Co3IrSiGe (Pm)

Co3IrSiGe was modelled from Co3NiSiGe (Pm; itself made from Co2Si by substitution) by replacing Ni by Ir.

Method
We optimised the atoms and lattice with plane-wave PBE, keeping the symmetry. We then ran r2SCAN on the result. For comparison we relaxed it with the machine-learned potential SevenNet-0.

Computing times, on virtual CPUs of a shared Intel Xeon (Granite Rapids) server
Method | k-points | One run
PBE | 7×9×5 | 2 min on 16 CPUs
r2SCAN | 7×9×5 | 4.2 min on 6 CPUs
SevenNet-0 | n/a | under 1 s on 1 CPU
One run is the wall time to compute the 12-atom cell from scratch, at fixed geometry with those k-points, plus any analysis of its bands, orbitals and charges, which differs between methods.

The density of states is a broadened average over interpolated bands, and can be 20% or more from the value at the Fermi level itself. Bulk Co3IrSiGe was computed with parallel spins. At its relaxed geometry under PBE, one antiparallel start ends within 15 meV per magnetic atom, so the true order is left open.

Structure
data_Co3IrSiGe
_symmetry_space_group_name_H-M 'Pm'
_symmetry_Int_Tables_number 6
_cell_length_a 5.125
_cell_length_b 3.824
_cell_length_c 7.369
_cell_angle_alpha 90
_cell_angle_beta 90.09
_cell_angle_gamma 90
loop_
_atom_site_label
_atom_site_fract_x
_atom_site_fract_y
_atom_site_fract_z
Si1 0.1989 0 0.8915
Si2 0.8138 0.5 0.1097
Co1 0.8309 0.5 0.4294
Co2 0.1748 0 0.5751
Co3 0.3183 0.5 0.0564
Co4 0.4586 0.5 0.7207
Co5 0.0348 0 0.209
Co6 0.975 0.5 0.7821
Ir1 0.6734 0 0.9368
Ir2 0.5294 0 0.286
Ge1 0.7162 0 0.6022
Ge2 0.276 0.5 0.401

Properties
Property | PBE | SevenNet-0 | r2SCAN
Formation energy (eV/atom) | −0.263 | −0.309 | n/a
Spin moment per atom (μB) | 0.28 | n/a | 0.51
Volume per atom (Å³) | 12.03 | 12.15 | n/a
Bulk modulus (GPa) | n/a | 167 | n/a
Density of states within 0.4 eV of E_F (states/eV per atom) | 0.90 | n/a | 0.61

It has no band gap in PBE, and the states at the Fermi level are mainly Co d.

Stability
At 0 K, SevenNet-0 finds no imaginary vibration in a supercell of 48 atoms.